Relaxed structures: Al2PSb

In Al2PSb, one Al atom in 16 was replaced by Si, Ge or Cd. All runs used one cell of 32 atoms, in which the atoms and the lattice relaxed.

Si substituting for Al in Al2PSb (P-4m2), 1 in 16, spin-polarized, relaxed in PBE (GPAW):
{"group": "Fmm2", "cell": {"a": 16.466, "b": 16.702, "c": 11.655}, "sites": [["Al", "4a", 0, 0, 0.2641], ["Al", "8b", 0.25, 0.25, 0.2643], ["Al", "8c", 0, 0.2483, 0.266], ["Al", "8d", 0.2494, 0, 0.267], ["Al", "16e", 0.1235, 0.1255, 0.4871], ["Al", "16e", 0.1251, 0.1248, 0.9844], ["P", "8c", 0, 0.1235, 0.3742], ["P", "8c", 0, 0.1248, 0.8702], ["P", "16e", 0.249, 0.1249, 0.3754], ["Sb", "8d", 0.1232, 0, 0.6281], ["Sb", "8d", 0.1257, 0, 0.123], ["Sb", "16e", 0.1243, 0.2492, 0.1241], ["Si", "4a", 0, 0, 0.7668]]}

Ge substituting for Al in Al2PSb (P-4m2), 1 in 16, spin-polarized, relaxed in PBE (GPAW):
{"group": "Fmm2", "cell": {"a": 16.494, "b": 16.712, "c": 11.725}, "sites": [["Al", "4a", 0, 0, 0.2631], ["Al", "8b", 0.25, 0.25, 0.2645], ["Al", "8c", 0, 0.2466, 0.2652], ["Al", "8d", 0.2492, 0, 0.2656], ["Al", "16e", 0.1242, 0.1256, 0.486], ["Al", "16e", 0.1254, 0.1261, 0.9859], ["Ge", "4a", 0, 0, 0.767], ["P", "8c", 0, 0.1228, 0.3743], ["P", "8c", 0, 0.1314, 0.876], ["P", "16e", 0.2495, 0.1251, 0.3747], ["Sb", "8d", 0.1252, 0, 0.1223], ["Sb", "8d", 0.126, 0, 0.6238], ["Sb", "16e", 0.1248, 0.2499, 0.625]]}

Cd substituting for Al in Al2PSb (P-4m2), 1 in 16, relaxed in PBE (GPAW):
{"group": "Fmm2", "cell": {"a": 16.316, "b": 16.647, "c": 11.943}, "sites": [["Al", "4a", 0, 0, 0.2647], ["Al", "8b", 0.25, 0.25, 0.265], ["Al", "8c", 0, 0.248, 0.266], ["Al", "8d", 0.2487, 0, 0.7643], ["Al", "16e", 0.1248, 0.1279, 0.9879], ["Al", "16e", 0.1259, 0.1253, 0.4842], ["Cd", "4a", 0, 0, 0.7746], ["P", "8c", 0, 0.1237, 0.3735], ["P", "8c", 0, 0.1341, 0.8815], ["P", "16e", 0.249, 0.1254, 0.8733], ["Sb", "8d", 0.1251, 0, 0.1217], ["Sb", "8d", 0.1267, 0, 0.6171], ["Sb", "16e", 0.1254, 0.2484, 0.6253]]}
